Relaxed structures: Hf2N2S

In Hf2N2S, one S atom in 6 was replaced by F, P or As. All runs used one cell of 30 atoms, in which the atoms and the lattice relaxed.

F substituting for S in Hf2N2S (P63/mmc), 1 in 6, spin-polarized, relaxed in PBEsol (VASP):
{"group": "P31m", "cell": {"a": 6.167, "c": 12.597}, "sites": [["F", "1a", 0, 0, 0.287], ["Hf", "3c", 0, 0.3305, 0.8964], ["Hf", "3c", 0, 0.3353, 0.6006], ["Hf", "3c", 0, 0.6536, 0.0965], ["Hf", "3c", 0, 0.6682, 0.3979], ["N", "3c", 0, 0.3153, 0.0701], ["N", "3c", 0, 0.3343, 0.4293], ["N", "3c", 0, 0.6615, 0.9293], ["N", "3c", 0, 0.6688, 0.5668], ["S", "1a", 0, 0, 0.7501], ["S", "2b", "1/3", "2/3", 0.2473], ["S", "2b", "1/3", "2/3", 0.7482]]}

P substituting for S in Hf2N2S (P63/mmc), 1 in 6, relaxed in PBEsol (VASP):
{"group": "P-62m", "cell": {"a": 6.158, "c": 12.666}, "sites": [["Hf", "6i", 0, 0.3339, 0.3527], ["Hf", "6i", 0, 0.6698, 0.1468], ["N", "6i", 0, 0.3362, 0.1827], ["N", "6i", 0, 0.6683, 0.3191], ["P", "1a", 0, 0, 0], ["S", "1b", 0, 0, 0.5], ["S", "2c", "1/3", "2/3", 0], ["S", "2d", "1/3", "2/3", 0.5]]}

As substituting for S in Hf2N2S (P63/mmc), 1 in 6, relaxed in PBEsol (VASP):
{"group": "P-62m", "cell": {"a": 6.161, "c": 12.759}, "sites": [["As", "1a", 0, 0, 0], ["Hf", "6i", 0, 0.3336, 0.3541], ["Hf", "6i", 0, 0.6676, 0.1504], ["N", "6i", 0, 0.3353, 0.1848], ["N", "6i", 0, 0.6678, 0.3204], ["S", "1b", 0, 0, 0.5], ["S", "2c", "1/3", "2/3", 0], ["S", "2d", "1/3", "2/3", 0.5]]}
